Bi3Sb3S4Te5 (P1)

The starting structure is that of Sb2Te3 (R-3m), with 1/2 of the Sb replaced by Bi and 4/9 of the Te replaced by S in one ordered arrangement.

We optimised the atoms and lattice with plane-wave r2SCAN+D3(BJ) in our DFT code. For comparison we relaxed it with the hybrid HSE06+D3 (VASP) and rVV10 (our DFT code).

Computing times, on virtual CPUs of a shared AMD EPYC server
Method | k-points | One run
r2SCAN+D3(BJ) (our DFT code) | 7×3×3 | 2.7 min on 2 CPUs
r2SCAN+D3(BJ) (VASP) | 7×3×3 | not given
rVV10 (our DFT code) | 7×3×3 | 2 min on 2 CPUs
SCAN (VASP) | 7×3×3 | not given
HSE06+D3 (VASP) | 4×2×2 | not given
sX-LDA (VASP) | 4×2×2 | not given
One run is the wall time to compute the 15-atom cell from scratch, at fixed geometry with those k-points, plus any analysis of its bands, orbitals and charges, which differs between methods. Semilocal runs correct the energies, forces and stresses of HSE06+D3 (VASP) for a coarse k-mesh, and a single run's time leaves them out.

The relaxed crystal lies within 0.1 Å of the higher symmetry Cm. In a test of crystals so near a higher symmetry, about one in twenty had stopped over 1 meV per atom short of its minimum. Spin-orbit coupling is left out of the properties listed below, though the crystal holds Bi, Sb and Te. The formation energy's elemental references include the S8 molecule. HSE06+D3 (VASP): In tests on layered crystals, this functional mostly had a layer's own lattice within 1%, but put the layers 2 to 3% too far apart. The HSE06+D3 k-mesh is coarse, which can put its gap about 0.1 eV off.

Method | Band gap (eV) | Formation energy (eV/atom) | Volume per atom (Å³) | Harmonic-mean electron mass (m_e)
r2SCAN+D3(BJ) | 0.78 | −0.252 | 30.02 | 0.229
HSE06+D3 | 1.05 | n/a | 30.09 | n/a
rVV10 | 0.43 | −0.247 | 31.07 | 0.151

In r2SCAN+D3(BJ) the gap is nearly direct; the valence edge is mainly Te p and S p; the conduction edge is mainly Sb p and Bi p. The machine-learned potential PET-OMAD-S+D3(BJ) disagrees on the volume per atom, giving 27.34 Å³.

At 0 K, the machine-learned potential PET-OMAD-S+D3(BJ) finds no imaginary vibration in a supercell of 60 atoms.

The crystal is triclinic (P1). Its primitive cell in POSCAR format:
Bi3Sb3S4Te5
1.0
-0.0005 -4.1836 -0.0004
10.0315 -2.0906 0.1158
1.3503 -2.0905 10.7458
S Sb Te Bi
4 3 5 3
Direct
0.7126 0.6553 0.915
0.6339 0.3401 0.391
0.3692 0.6514 0.6116
0.0415 0.6484 0.268
0.2098 0.7856 0.8016
0.4626 0.2057 0.8685
0.7932 0.2093 0.2039
0.944 0.377 0.7355
0.0021 0.9936 0.0018
0.6657 0.9989 0.6678
0.2732 0.381 0.0713
0.3403 0.9865 0.3323
0.8726 0.7831 0.4723
0.139 0.2013 0.5242
0.5402 0.783 0.1351